Relaxed structures: SrCaAg2AsP

Biaxial strain was applied to SrCaAg2AsP in the (0001) plane. Positive strain is tensile. The atoms and the rest of the lattice relaxed, so that the only stress is the imposed one.

SrCaAg2AsP (P-3m1), relaxed in HSE06 (VASP):
{"group": "P-3m1", "cell": {"a": 4.447, "c": 16.109}, "sites": [["Ag", "2d", "1/3", "2/3", 0.1363], ["Ag", "2d", "1/3", "2/3", 0.6324], ["As", "2d", "1/3", "2/3", 0.8689], ["Ca", "2c", 0, 0, 0.2535], ["P", "2d", "1/3", "2/3", 0.3721], ["Sr", "1a", 0, 0, 0], ["Sr", "1b", 0, 0, 0.5]]}

SrCaAg2AsP (P-3m1), relaxed in PBEsol (VASP):
{"group": "P-3m1", "cell": {"a": 4.392, "c": 15.884}, "sites": [["Ag", "2d", "1/3", "2/3", 0.1367], ["Ag", "2d", "1/3", "2/3", 0.6325], ["As", "2d", "1/3", "2/3", 0.8686], ["Ca", "2c", 0, 0, 0.2537], ["P", "2d", "1/3", "2/3", 0.3717], ["Sr", "1a", 0, 0, 0], ["Sr", "1b", 0, 0, 0.5]]}

SrCaAg2AsP (P-3m1), relaxed in r2SCAN (VASP):
{"group": "P-3m1", "cell": {"a": 4.434, "c": 16.1}, "sites": [["Ag", "2d", "1/3", "2/3", 0.1363], ["Ag", "2d", "1/3", "2/3", 0.6324], ["As", "2d", "1/3", "2/3", 0.8687], ["Ca", "2c", 0, 0, 0.2534], ["P", "2d", "1/3", "2/3", 0.3718], ["Sr", "1a", 0, 0, 0], ["Sr", "1b", 0, 0, 0.5]]}

SrCaAg2AsP (P-3m1), relaxed in N12 (VASP):
{"group": "P-3m1", "cell": {"a": 4.403, "c": 15.574}, "sites": [["Ag", "2d", "1/3", "2/3", 0.1388], ["Ag", "2d", "1/3", "2/3", 0.6337], ["As", "2d", "1/3", "2/3", 0.8676], ["Ca", "2c", 0, 0, 0.2551], ["P", "2d", "1/3", "2/3", 0.372], ["Sr", "1a", 0, 0, 0], ["Sr", "1b", 0, 0, 0.5]]}

SrCaAg2AsP (P-3m1), -1.5% biaxial strain in the (0001) plane, relaxed in HSE06 (VASP):
{"group": "P-3m1", "cell": {"a": 4.38, "c": 16.281}, "sites": [["Ag", "2d", "1/3", "2/3", 0.1359], ["Ag", "2d", "1/3", "2/3", 0.6319], ["As", "2d", "1/3", "2/3", 0.8691], ["Ca", "2c", 0, 0, 0.2535], ["P", "2d", "1/3", "2/3", 0.3722], ["Sr", "1a", 0, 0, 0], ["Sr", "1b", 0, 0, 0.5]]}

SrCaAg2AsP (P-3m1), -1.5% biaxial strain in the (0001) plane, relaxed in PBEsol (VASP):
{"group": "P-3m1", "cell": {"a": 4.326, "c": 16.081}, "sites": [["Ag", "2d", "1/3", "2/3", 0.1363], ["Ag", "2d", "1/3", "2/3", 0.632], ["As", "2d", "1/3", "2/3", 0.8689], ["Ca", "2c", 0, 0, 0.2538], ["P", "2d", "1/3", "2/3", 0.3718], ["Sr", "1a", 0, 0, 0], ["Sr", "1b", 0, 0, 0.5]]}

SrCaAg2AsP (P-3m1), -1.5% biaxial strain in the (0001) plane, relaxed in r2SCAN (VASP):
{"group": "P-3m1", "cell": {"a": 4.368, "c": 16.275}, "sites": [["Ag", "2d", "1/3", "2/3", 0.1359], ["Ag", "2d", "1/3", "2/3", 0.6319], ["As", "2d", "1/3", "2/3", 0.869], ["Ca", "2c", 0, 0, 0.2534], ["P", "2d", "1/3", "2/3", 0.3719], ["Sr", "1a", 0, 0, 0], ["Sr", "1b", 0, 0, 0.5]]}

SrCaAg2AsP (P-3m1), -1.5% biaxial strain in the (0001) plane, relaxed in N12 (VASP):
{"group": "P-3m1", "cell": {"a": 4.337, "c": 15.774}, "sites": [["Ag", "2d", "1/3", "2/3", 0.1383], ["Ag", "2d", "1/3", "2/3", 0.6327], ["As", "2d", "1/3", "2/3", 0.868], ["Ca", "2c", 0, 0, 0.255], ["P", "2d", "1/3", "2/3", 0.3721], ["Sr", "1a", 0, 0, 0], ["Sr", "1b", 0, 0, 0.5]]}

SrCaAg2AsP (P-3m1), +1.5% biaxial strain in the (0001) plane, relaxed in HSE06 (VASP):
{"group": "P-3m1", "cell": {"a": 4.513, "c": 15.94}, "sites": [["Ag", "2d", "1/3", "2/3", 0.1368], ["Ag", "2d", "1/3", "2/3", 0.6331], ["As", "2d", "1/3", "2/3", 0.8687], ["Ca", "2c", 0, 0, 0.2535], ["P", "2d", "1/3", "2/3", 0.3719], ["Sr", "1a", 0, 0, 0], ["Sr", "1b", 0, 0, 0.5]]}

SrCaAg2AsP (P-3m1), +1.5% biaxial strain in the (0001) plane, relaxed in PBEsol (VASP):
{"group": "P-3m1", "cell": {"a": 4.457, "c": 15.685}, "sites": [["Ag", "2d", "1/3", "2/3", 0.1374], ["Ag", "2d", "1/3", "2/3", 0.6333], ["As", "2d", "1/3", "2/3", 0.8683], ["Ca", "2c", 0, 0, 0.2537], ["P", "2d", "1/3", "2/3", 0.3714], ["Sr", "1a", 0, 0, 0], ["Sr", "1b", 0, 0, 0.5]]}

SrCaAg2AsP (P-3m1), +1.5% biaxial strain in the (0001) plane, relaxed in r2SCAN (VASP):
{"group": "P-3m1", "cell": {"a": 4.501, "c": 15.925}, "sites": [["Ag", "2d", "1/3", "2/3", 0.1368], ["Ag", "2d", "1/3", "2/3", 0.633], ["As", "2d", "1/3", "2/3", 0.8685], ["Ca", "2c", 0, 0, 0.2534], ["P", "2d", "1/3", "2/3", 0.3716], ["Sr", "1a", 0, 0, 0], ["Sr", "1b", 0, 0, 0.5]]}

SrCaAg2AsP (P-3m1), +1.5% biaxial strain in the (0001) plane, relaxed in N12 (VASP):
{"group": "P-3m1", "cell": {"a": 4.469, "c": 15.375}, "sites": [["Ag", "2d", "1/3", "2/3", 0.1394], ["Ag", "2d", "1/3", "2/3", 0.6349], ["As", "2d", "1/3", "2/3", 0.8676], ["Ca", "2c", 0, 0, 0.2542], ["P", "2d", "1/3", "2/3", 0.3711], ["Sr", "1a", 0, 0, 0], ["Sr", "1b", 0, 0, 0.5]]}

SrCaAg2AsP (P-3m1), +3% biaxial strain in the (0001) plane, relaxed in HSE06 (VASP):
{"group": "P-3m1", "cell": {"a": 4.58, "c": 15.768}, "sites": [["Ag", "2d", "1/3", "2/3", 0.1376], ["Ag", "2d", "1/3", "2/3", 0.6339], ["As", "2d", "1/3", "2/3", 0.8684], ["Ca", "2c", 0, 0, 0.2535], ["P", "2d", "1/3", "2/3", 0.3716], ["Sr", "1a", 0, 0, 0], ["Sr", "1b", 0, 0, 0.5]]}

SrCaAg2AsP (P-3m1), +3% biaxial strain in the (0001) plane, relaxed in PBEsol (VASP):
{"group": "P-3m1", "cell": {"a": 4.523, "c": 15.484}, "sites": [["Ag", "2d", "1/3", "2/3", 0.1383], ["Ag", "2d", "1/3", "2/3", 0.6343], ["As", "2d", "1/3", "2/3", 0.8679], ["Ca", "2c", 0, 0, 0.2537], ["P", "2d", "1/3", "2/3", 0.371], ["Sr", "1a", 0, 0, 0], ["Sr", "1b", 0, 0, 0.5]]}

SrCaAg2AsP (P-3m1), +3% biaxial strain in the (0001) plane, relaxed in r2SCAN (VASP):
{"group": "P-3m1", "cell": {"a": 4.567, "c": 15.751}, "sites": [["Ag", "2d", "1/3", "2/3", 0.1376], ["Ag", "2d", "1/3", "2/3", 0.6338], ["As", "2d", "1/3", "2/3", 0.8683], ["Ca", "2c", 0, 0, 0.2533], ["P", "2d", "1/3", "2/3", 0.3714], ["Sr", "1a", 0, 0, 0], ["Sr", "1b", 0, 0, 0.5]]}

SrCaAg2AsP (P-3m1), +3% biaxial strain in the (0001) plane, relaxed in N12 (VASP):
{"group": "P-3m1", "cell": {"a": 4.535, "c": 15.164}, "sites": [["Ag", "2d", "1/3", "2/3", 0.1408], ["Ag", "2d", "1/3", "2/3", 0.6364], ["As", "2d", "1/3", "2/3", 0.8673], ["Ca", "2c", 0, 0, 0.2542], ["P", "2d", "1/3", "2/3", 0.3705], ["Sr", "1a", 0, 0, 0], ["Sr", "1b", 0, 0, 0.5]]}

SrCaAg2AsP (P-3m1), +3% biaxial strain in the (0001) plane, other dimensions held, relaxed in HSE06 (VASP):
{"group": "P-3m1", "cell": {"a": 4.58, "c": 16.11}, "sites": [["Ag", "2d", "1/3", "2/3", 0.1369], ["Ag", "2d", "1/3", "2/3", 0.6333], ["As", "2d", "1/3", "2/3", 0.8685], ["Ca", "2c", 0, 0, 0.2535], ["P", "2d", "1/3", "2/3", 0.3718], ["Sr", "1a", 0, 0, 0], ["Sr", "1b", 0, 0, 0.5]]}

SrCaAg2AsP (P-3m1), +3% biaxial strain in the (0001) plane, other dimensions held, relaxed in PBEsol (VASP):
{"group": "P-3m1", "cell": {"a": 4.523, "c": 15.884}, "sites": [["Ag", "2d", "1/3", "2/3", 0.1373], ["Ag", "2d", "1/3", "2/3", 0.6335], ["As", "2d", "1/3", "2/3", 0.868], ["Ca", "2c", 0, 0, 0.2537], ["P", "2d", "1/3", "2/3", 0.3713], ["Sr", "1a", 0, 0, 0], ["Sr", "1b", 0, 0, 0.5]]}

SrCaAg2AsP (P-3m1), +3% biaxial strain in the (0001) plane, other dimensions held, relaxed in r2SCAN (VASP):
{"group": "P-3m1", "cell": {"a": 4.567, "c": 16.1}, "sites": [["Ag", "2d", "1/3", "2/3", 0.1368], ["Ag", "2d", "1/3", "2/3", 0.6332], ["As", "2d", "1/3", "2/3", 0.8683], ["Ca", "2c", 0, 0, 0.2534], ["P", "2d", "1/3", "2/3", 0.3715], ["Sr", "1a", 0, 0, 0], ["Sr", "1b", 0, 0, 0.5]]}

SrCaAg2AsP (P-3m1), +3% biaxial strain in the (0001) plane, other dimensions held, relaxed in N12 (VASP):
{"group": "P-3m1", "cell": {"a": 4.535, "c": 15.574}, "sites": [["Ag", "2d", "1/3", "2/3", 0.1399], ["Ag", "2d", "1/3", "2/3", 0.6349], ["As", "2d", "1/3", "2/3", 0.8668], ["Ca", "2c", 0, 0, 0.2551], ["P", "2d", "1/3", "2/3", 0.3713], ["Sr", "1a", 0, 0, 0], ["Sr", "1b", 0, 0, 0.5]]}
